Computed properties of ZrMoS4 (Pm)

This crystal was modelled from TiMoS4 (Pm; itself made from MoS2 by substitution) by replacing Ti by Zr.

Our DFT code relaxed the cell in r2SCAN+D3(BJ), with our DFT code's soft PAW datasets, plane waves to 500 eV, Gaussian smearing of 0.1 eV. That geometry also served for TASK (VASP). A copy was also relaxed with the hybrid HSE06+D3(BJ) (our DFT code) and rVV10 (our DFT code).

Computing times, on virtual CPUs of a shared AMD EPYC server
Method | k-points | One run
r2SCAN+D3(BJ) (our DFT code) | 6×10×6 | 1.7 min on 1 CPU
r2SCAN+D3(BJ) (VASP) | 6×10×6 | not given
rVV10 (our DFT code) | 6×10×6 | 56 s on 1 CPU
r2SCAN (our DFT code) | 6×10×6 | 65 s on 1 CPU
TASK (VASP) | 6×10×6 | not given
MN12-SX (VASP) | 6×10×6 | not given
HSE06+D3(BJ) (our DFT code) | 5×8×5 | 2.5 min on 2 CPUs
PBEsol+DMFT (w2dynamics) | 10×6×6 | not given
One run is the wall time to compute the 6-atom cell from scratch, at fixed geometry with those k-points, plus any analysis of its bands, orbitals and charges, which differs between methods. MN12-SX (VASP) takes its exact exchange from every second k-point along each axis. DMFT's k-points and times are for primitive cells, which can have fewer atoms, and one run covers its bands and all the iterations of its loop.

The formation energy's elemental references include the S8 molecule. HSE06+D3(BJ) (our DFT code): In tests on layered crystals, this functional made a layer's own lattice about 1% too small, and put the layers about 3% too close. HSE06+D3(BJ) tends to make a metal's bands too wide and its moments too large, so a GGA is often nearer to measurement. TASK is a meta-GGA for band gaps, whose exchange depends strongly on the kinetic energy density, with LDA correlation. The density of states is a broadened average over interpolated bands, and can be 20% or more from the value at the Fermi level itself.

Formation energy (eV/atom): r2SCAN+D3(BJ) gives −1.237, HSE06+D3(BJ) gives −1.219, rVV10 gives −1.130
Volume per atom (Å³): r2SCAN+D3(BJ) gives 19.75, HSE06+D3(BJ) gives 18.48, rVV10 gives 20.27
Bulk modulus (GPa): HSE06+D3(BJ) gives 57, rVV10 gives 50
Density of states at E_F (states/eV per atom): r2SCAN+D3(BJ) gives 0.57, HSE06+D3(BJ) gives 0.18, rVV10 gives 0.66, TASK gives 0.49
Shear modulus (GPa): HSE06+D3(BJ) gives 26, rVV10 gives 24
Highest phonon at Γ (cm⁻¹): r2SCAN+D3(BJ) gives 391, HSE06+D3(BJ) gives 418, rVV10 gives 368

It has no band gap in r2SCAN+D3(BJ), and the states at the Fermi level are mainly Mo d and S p. It has none in HSE06+D3(BJ) either. Dynamical mean-field theory (PBEsol+DMFT in w2dynamics; U = 3.2 eV and J = 0.53 eV on Mo d; a static U of 3 eV on S p) describes the paramagnet at 600 K. Such results depend on U and J, and some true Mott insulators stay metals. The paramagnet is a Fermi liquid. It has a mass enhancement of 1.1 and no large unscreened d moment.

At 0 K, r2SCAN+D3(BJ) finds no imaginary vibration at the zone centre.

The crystal is monoclinic (Pm). Its primitive cell in fractional coordinates:
a, b, c = 5.907, 3.337, 6.312 Å; α, β, γ = 90°, 107.7°, 90°
S 0.4046 0 0.2638
S 0.2319 0 0.736
S 0.933 0.5 0.251
S 0.7687 0.5 0.747
Zr 0.4915 0.5 0.9989
Mo 0.0023 0 0.9992